Relaxed structures: CrRh2

In CrRh2, every Rh atom was replaced by Co, Ni, Cu or Au. Each began in the structure of CrRh2, and the atoms and the lattice relaxed within its symmetry.

CrRh2 (Pnma), relaxed in r2SCAN:
{"group": "Pnma", "cell": {"a": 4.62, "b": 4.201, "c": 7.989}, "sites": [["Cr", "4c", 0.1733, 0.25, 0.8388], ["Rh", "4c", 0.1515, 0.25, 0.1715], ["Rh", "4c", 0.1678, 0.25, 0.5089]]}

CrRh2 (Pnma), relaxed in HSE06:
{"group": "Pnma", "cell": {"a": 4.592, "b": 4.167, "c": 7.941}, "sites": [["Cr", "4c", 0.1742, 0.25, 0.8402], ["Rh", "4c", 0.1488, 0.25, 0.1723], ["Rh", "4c", 0.1678, 0.25, 0.5101]]}

CrCo2 (Pnma), relaxed in r2SCAN:
{"group": "Pnma", "cell": {"a": 4.257, "b": 3.914, "c": 7.416}, "sites": [["Co", "4c", 0.1641, 0.25, 0.1705], ["Co", "4c", 0.1653, 0.25, 0.5046], ["Cr", "4c", 0.1678, 0.25, 0.8439]]}

CrCo2 (Pnma), relaxed in HSE06:
{"group": "Pnma", "cell": {"a": 4.244, "b": 3.875, "c": 7.364}, "sites": [["Co", "4c", 0.1582, 0.25, 0.1712], ["Co", "4c", 0.1658, 0.25, 0.5068], ["Cr", "4c", 0.1701, 0.25, 0.846]]}

CrNi2 (Pnma), relaxed in PBEsol:
{"group": "Pnma", "cell": {"a": 4.206, "b": 4.006, "c": 7.5}, "sites": [["Cr", "4c", 0.1746, 0.25, 0.8355], ["Ni", "4c", 0.1753, 0.25, 0.4992], ["Ni", "4c", 0.1804, 0.25, 0.1652]]}

CrNi2 (Pnma), relaxed in r2SCAN:
{"group": "Pnma", "cell": {"a": 4.2, "b": 4.019, "c": 7.547}, "sites": [["Cr", "4c", 0.1774, 0.25, 0.8353], ["Ni", "4c", 0.1767, 0.25, 0.4987], ["Ni", "4c", 0.1835, 0.25, 0.1651]]}

CrNi2 (Pnma), relaxed in HSE06:
{"group": "Pnma", "cell": {"a": 4.17, "b": 4.014, "c": 7.551}, "sites": [["Cr", "4c", 0.1832, 0.25, 0.8327], ["Ni", "4c", 0.1785, 0.25, 0.4979], ["Ni", "4c", 0.1865, 0.25, 0.1645]]}

CrAu2 (Pnma), spin-polarized, not the ground state, relaxed in r2SCAN:
{"group": "Pnma", "cell": {"a": 5.075, "b": 4.712, "c": 8.553}, "sites": [["Au", "4c", 0.1584, 0.25, 0.1746], ["Au", "4c", 0.1681, 0.25, 0.512], ["Cr", "4c", 0.1664, 0.25, 0.845]]}

CrAu2 (Pnma), spin-polarized, not the ground state, relaxed in HSE06:
{"group": "Pnma", "cell": {"a": 5.099, "b": 4.738, "c": 8.619}, "sites": [["Au", "4c", 0.1654, 0.25, 0.1725], ["Au", "4c", 0.1664, 0.25, 0.5071], ["Cr", "4c", 0.163, 0.25, 0.8437]]}

CrCo2 (Pnma), held on the lattice of CrRh2, spin-polarized, relaxed in PBEsol (doubtful):
{"group": "Pnma", "cell": {"a": 4.595, "b": 4.184, "c": 7.953}, "sites": [["Co", "4c", 0.1625, 0.25, 0.5044], ["Co", "4c", 0.1722, 0.25, 0.1702], ["Cr", "4c", 0.164, 0.25, 0.8492]]}

CrCo2 (Pnma), held on the lattice of CrRh2, spin-polarized, relaxed in r2SCAN (doubtful):
{"group": "Pnma", "cell": {"a": 4.62, "b": 4.201, "c": 7.989}, "sites": [["Co", "4c", 0.1197, 0.25, 0.4856], ["Co", "4c", 0.199, 0.25, 0.1944], ["Cr", "4c", 0.1061, 0.25, 0.8522]]}
